Computed properties of PtMo2Si2 (C2/m)

This crystal was modelled from CoTi2Si2 (C2/m) by replacing Ti by Mo, then replacing Co by Pt.

Method
r2SCAN: meta-GGA DFT (VASP), gave the structure
PBEsol: plane-wave DFT (VASP), relaxed for itself
PET-OMat-S: machine-learned potential, relaxed for itself

Computing times, on virtual CPUs of a shared Intel Xeon server
Method | k-points | One run
r2SCAN (VASP) | 9×9×4 | not given
r2SCAN (GPAW) | 9×9×4 | 6.5 min on 8 CPUs
PBEsol (VASP) | 9×9×4 | not given
MS1 (VASP) | 9×9×4 | not given
PET-OMat-S | n/a | under 1 s on 1 CPU
One run is the wall time to compute the 10-atom cell from scratch, at fixed geometry with those k-points, plus any analysis of its bands, orbitals and charges, which differs between methods.

A machine-learned potential finds that this structure, once disturbed, distorts and gains at least 20 meV per atom. The density of states is a broadened average over interpolated bands, and can be 20% or more from the value at the Fermi level itself.

Properties
Method | Formation energy (eV/atom) | Volume per atom (Å³) | Bulk modulus (GPa) | Density of states at E_F (states/eV per atom)
r2SCAN | −0.297 | 14.56 | n/a | 0.74
PBEsol | −0.361 | 14.36 | n/a | 0.78
PET-OMat-S | −0.306 | 14.82 | 207 | n/a

It has no band gap in r2SCAN, and the states at the Fermi level are mainly Mo d.

Stability
At 0 K, PET-OMat-S finds it unstable, with imaginary vibration in a supercell of 80 atoms (down to 56i cm⁻¹).

Structure
data_PtMo2Si2
_symmetry_space_group_name_H-M 'C2/m'
_symmetry_Int_Tables_number 12
_cell_length_a 9.811
_cell_length_b 3.901
_cell_length_c 8.668
_cell_angle_alpha 90
_cell_angle_beta 118.61
_cell_angle_gamma 90
loop_
_atom_site_label
_atom_site_fract_x
_atom_site_fract_y
_atom_site_fract_z
Si1 0.6355 0 0.0817
Si2 0.5462 0 0.3928
Mo1 0.0284 0 0.1908
Mo2 0.1804 0 0.5832
Pt1 0.294 0 0.1504